Relaxed structures: AgP2

One point defect at a time was put into AgP2: H interstitial; Li interstitial. The perfect cell has 24 atoms. Its lattice was held, and the atoms relaxed.

A neutral H interstitial in AgP2 (P21/c), 24-atom cell, relaxed in PBEsol (GPAW):
25
Lattice="-3.0972 0 7.1242 6.1456 5.0247 -0.0097 -6.1456 5.0247 0.0097" pbc="T T T"
P -3.87 3.026 0.589
P 2.267 2.977 0.624
Ag 4.972 5.178 0.705
Ag -1.139 5.308 0.78
P -5.127 6.362 1.445
P 1.102 6.379 1.427
H 3.662 6.297 2.064
P 3.548 3.738 2.213
P -2.589 3.868 2.175
Ag -0.372 2.763 2.922
P 2.553 5.633 2.889
Ag -0.383 7.714 2.863
P -3.823 5.501 2.998
P 0.757 4.545 4.144
P -5.443 4.497 4.158
Ag -2.727 7.252 4.327
Ag -2.657 2.333 4.509
P -6.605 6.177 4.991
P -0.477 6.162 4.974
P 1.995 3.679 5.72
P -4.197 3.703 5.782
Ag -8.067 4.816 6.432
Ag -1.915 4.759 6.426
P 0.78 7.024 6.55
P -5.334 7.039 6.566

A neutral Li interstitial in AgP2 (P21/c), 24-atom cell, relaxed in PBEsol (GPAW):
25
Lattice="-3.0972 0 7.1242 6.1456 5.0247 -0.0097 -6.1456 5.0247 0.0097" pbc="T T T"
Ag 4.863 5.005 0.497
P -3.861 2.967 0.629
P 2.166 3.008 0.57
Ag -1.151 5.293 0.743
P 0.892 1.324 1.382
P 1.084 6.359 1.463
P 3.487 3.767 2.178
P -2.674 3.936 2.186
Ag -0.328 3.17 2.533
Li -1.207 0.76 2.829
Ag -0.374 7.797 2.852
P 2.386 5.509 3.026
P -3.932 5.561 2.978
P -5.458 4.52 4.219
P 0.72 4.564 4.173
Ag -2.602 2.452 4.252
Ag -2.677 7.175 4.302
P -0.439 6.237 4.996
P -6.729 6.112 5.13
P -4.167 8.566 5.666
P -4.096 3.685 5.782
Ag -8.104 4.612 6.439
Ag -1.905 4.871 6.411
P -5.295 2.019 6.605
P -5.421 7.014 6.606
